Relaxed structures: InP

Shear strain was applied to InP between [110] and [001]. The strain is the decrease of the right angle between them, in hundredths of a radian. Only the atoms relaxed in the strained cells.

InP (F-43m), relaxed in rMS-RPBEl (VASP):
{"group": "F-43m", "cell": {"a": 5.949}, "sites": [["In", "4a", 0, 0, 0], ["P", "4c", 0.25, 0.25, 0.25]]}

InP (F-43m), relaxed in r2SCAN+SOC (our DFT code):
{"group": "F-43m", "cell": {"a": 5.906}, "sites": [["In", "4a", 0, 0, 0], ["P", "4c", 0.25, 0.25, 0.25]]}

InP (F-43m), +1.2% shear strain between [110] and [001], relaxed in r2SCAN (our DFT code):
{"group": "Cm", "cell": {"a": 7.193, "b": 4.177, "c": 4.177, "beta": 124.81}, "sites": [["In", "2a", 0, 0, 0.9986], ["P", "2a", 0.25, 0.5, 0.2514]]}

InP (F-43m), +1.2% shear strain between [110] and [001], relaxed in WC (Quantum ESPRESSO):
{"group": "Cm", "cell": {"a": 7.16, "b": 4.157, "c": 4.158, "beta": 124.81}, "sites": [["In", "2a", 0, 0, 0.9986], ["P", "2a", 0.25, 0.5, 0.2514]]}

InP (F-43m), +1.2% shear strain between [110] and [001], relaxed in rMS-RPBEl (VASP):
{"group": "Cm", "cell": {"a": 7.245, "b": 4.206, "c": 4.206, "beta": 124.81}, "sites": [["In", "2a", 0, 0, 0.0013], ["P", "2a", 0.25, 0, 0.7487]]}

InP (F-43m), +1.2% shear strain between [110] and [001], relaxed in r2SCAN+SOC (our DFT code):
{"group": "Cm", "cell": {"a": 7.192, "b": 4.176, "c": 4.176, "beta": 124.81}, "sites": [["In", "2a", 0, 0, 0.9986], ["P", "2a", 0.25, 0.5, 0.2514]]}

InP (F-43m), +1.2% shear strain between [110] and [001], relaxed in LDA (CP2K):
{"group": "Cm", "cell": {"a": 7.113, "b": 4.13, "c": 4.13, "beta": 124.81}, "sites": [["In", "2a", 0.5, 0.5, 0.0014], ["P", "2a", 0.25, 0, 0.7486]]}

InP (F-43m), +2.4% shear strain between [110] and [001], relaxed in r2SCAN (our DFT code):
{"group": "Cm", "cell": {"a": 7.153, "b": 4.177, "c": 4.177, "beta": 124.35}, "sites": [["In", "2a", 0.0001, 0, 0.9973], ["P", "2a", 0.2499, 0.5, 0.2527]]}

InP (F-43m), +2.4% shear strain between [110] and [001], relaxed in WC (Quantum ESPRESSO):
{"group": "Cm", "cell": {"a": 7.12, "b": 4.157, "c": 4.158, "beta": 124.35}, "sites": [["In", "2a", 0.0001, 0, 0.9971], ["P", "2a", 0.2499, 0.5, 0.2529]]}

InP (F-43m), +2.4% shear strain between [110] and [001], relaxed in rMS-RPBEl (VASP):
{"group": "Cm", "cell": {"a": 7.203, "b": 4.206, "c": 4.207, "beta": 124.35}, "sites": [["In", "2a", 0, 0, 0.0027], ["P", "2a", 0.25, 0, 0.7473]]}

InP (F-43m), +2.4% shear strain between [110] and [001], relaxed in r2SCAN+SOC (our DFT code):
{"group": "Cm", "cell": {"a": 7.151, "b": 4.176, "c": 4.176, "beta": 124.35}, "sites": [["In", "2a", 0.0001, 0, 0.9973], ["P", "2a", 0.2499, 0.5, 0.2527]]}

InP (F-43m), +2.4% shear strain between [110] and [001], relaxed in LDA (CP2K):
{"group": "Cm", "cell": {"a": 7.072, "b": 4.13, "c": 4.13, "beta": 124.35}, "sites": [["In", "2a", 0.4999, 0.5, 0.0029], ["P", "2a", 0.2501, 0, 0.7471]]}

InP (F-43m), +3.6% shear strain between [110] and [001], relaxed in r2SCAN (our DFT code):
{"group": "Cm", "cell": {"a": 7.112, "b": 4.177, "c": 4.177, "beta": 123.88}, "sites": [["In", "2a", 0.0001, 0, 0.9959], ["P", "2a", 0.2499, 0.5, 0.2541]]}

InP (F-43m), +3.6% shear strain between [110] and [001], relaxed in WC (Quantum ESPRESSO):
{"group": "Cm", "cell": {"a": 7.079, "b": 4.157, "c": 4.158, "beta": 123.88}, "sites": [["In", "2a", 0.0001, 0, 0.9958], ["P", "2a", 0.2499, 0.5, 0.2542]]}

InP (F-43m), +3.6% shear strain between [110] and [001], relaxed in rMS-RPBEl (VASP):
{"group": "Cm", "cell": {"a": 7.162, "b": 4.206, "c": 4.207, "beta": 123.88}, "sites": [["In", "2a", 0.5, 0.5, 0.0041], ["P", "2a", 0.25, 0, 0.7459]]}

InP (F-43m), +3.6% shear strain between [110] and [001], relaxed in r2SCAN+SOC (our DFT code):
{"group": "Cm", "cell": {"a": 7.11, "b": 4.176, "c": 4.176, "beta": 123.88}, "sites": [["In", "2a", 0.0001, 0, 0.9959], ["P", "2a", 0.2499, 0.5, 0.2541]]}

InP (F-43m), +3.6% shear strain between [110] and [001], relaxed in LDA (CP2K):
{"group": "Cm", "cell": {"a": 7.032, "b": 4.13, "c": 4.13, "beta": 123.88}, "sites": [["In", "2a", 0.4999, 0.5, 0.0042], ["P", "2a", 0.2501, 0, 0.7458]]}
